Computed properties of Cs3RbSn4Bi2Sb2 (Cm)

Cs3RbSn4Bi2Sb2 was modelled from CsSnBi (P63mc) by replacing 25% of the Cs by Rb in an ordered pattern, then making a 1 + 1 superlattice of Bi and Sb (100) planes ({0001} on the underlying hexagonal axes).

VASP relaxed the cell in r2SCAN, with PBE PAW potentials (Rb_sv, Sn_d, Sb, Cs_sv, Bi_d), a 450 eV cutoff, Gaussian smearing of 0.02 eV. A copy was also relaxed with PBEsol (VASP) and the machine-learned potential MACE-MPA-0.

Computing times, on virtual CPUs of a shared AMD EPYC server
Method | k-points | One run
r2SCAN (VASP) | 6×4×6 | not given
r2SCAN (GPAW) | 6×4×6 | 54 min on 8 CPUs
PBEsol (VASP) | 6×4×6 | not given
r2SCAN-L (VASP) | 6×4×6 | not given
B1WC (VASP) | 3×2×3 | not given
HSE06 (VASP) | 3×2×3 | not given
MACE-MPA-0 | n/a | under 1 s on 1 CPU
One run is the wall time to compute the 12-atom cell from scratch, at fixed geometry with those k-points, plus any analysis of its bands, orbitals and charges, which differs between methods.

Spin-orbit coupling is left out of the properties listed below, though the crystal holds Bi and Sb. A review of the runs doubts the band gap from B1WC (VASP), as the step to a band edge, which was taken from another method's bands, may not hold here.

The crystal is monoclinic (Cm). Its primitive cell in POSCAR format:
Cs3RbSn4Bi2Sb2
1.0
0 -4.5577 0
-7.8685 0 -0.0007
-3.9289 2.2788 -14.1612
Sn Rb Cs Sb Bi
4 1 3 2 2
Direct
0.8983 0.1032 0.7966
0.3988 0.598 0.7977
0.6495 0.3514 0.2989
0.1456 0.8556 0.2913
0.998 0.3346 0.9959
0.5006 0.833 0.0011
0.2523 0.4154 0.5046
0.7512 0.9143 0.5025
0.85 0.4839 0.6999
0.3508 0.9808 0.7017
0.0972 0.5632 0.1944
0.5955 0.0789 0.1911

Method | Band gap (eV) | Formation energy (eV/atom) | Volume per atom (Å³) | Bulk modulus (GPa)
r2SCAN | 0.28 | −0.397 | 42.32 | n/a
PBEsol | n/a | −0.318 | 40.64 | n/a
MACE-MPA-0 | n/a | −0.307 | 41.99 | 17

The hybrid B1WC in the program VASP disagrees on the band gap, giving 0.54 eV.

At 0 K, MACE-MPA-0 finds no imaginary vibration in a supercell of 48 atoms.